Relaxed structures: Hf2WTiO8

One point defect at a time was put into Hf2WTiO8: O vacancy (next to 2 Hf and 1 Ti); Hf vacancy. The perfect cell has 24 atoms. Its lattice was held, and the atoms relaxed.

A neutral O vacancy (next to 2 Hf and 1 Ti) in Hf2WTiO8 (Cmmm), 24-atom cell, relaxed in LDA (VASP):
{"group": "Imm2", "cell": {"a": 6.729, "b": 12.262, "c": 6.638}, "sites": [["Hf", "4d", 0, 0.1238, 0.4947], ["Hf", "4d", 0, 0.3788, 0.5195], ["O", "2a", 0, 0, 0.2927], ["O", "2a", 0, 0, 0.7012], ["O", "2b", 0, 0.5, 0.3066], ["O", "4d", 0, 0.2446, 0.7055], ["O", "4d", 0, 0.2569, 0.2992], ["O", "8e", 0.1903, 0.3759, 0.9816], ["O", "8e", 0.1967, 0.1308, 0.0017], ["Ti", "2a", 0, 0, 0], ["Ti", "2b", 0, 0.5, 0.0129], ["W", "4d", 0, 0.2492, 0.0059]]}

A neutral Hf vacancy in Hf2WTiO8 (Cmmm), 24-atom cell, relaxed in LDA (VASP):
23
Lattice="0 6.6378 0 -6.7293 0 0 3.3647 3.3189 6.1311" pbc="T T T"
O -3.365 1.351 0.024
O -3.365 5.287 0.024
O 0 1.781 0.165
O 0 4.857 0.165
Hf 0 3.319 1.323
O -4.666 3.319 1.58
O -2.063 3.319 1.58
O -5.435 6.638 1.697
Hf -3.365 6.638 1.681
O -1.294 6.638 1.697
W -3.365 3.319 2.956
O -3.365 5.17 2.992
O -3.365 8.106 2.992
O 0 1.955 3.078
O 0 4.683 3.078
W 0 6.638 3.08
O -2.09 3.319 4.515
O 2.09 3.319 4.515
Hf 0 3.319 4.634
O -1.22 6.638 4.571
O 1.22 6.638 4.571
Ti 0 6.638 5.929
Ti -3.365 3.319 5.973
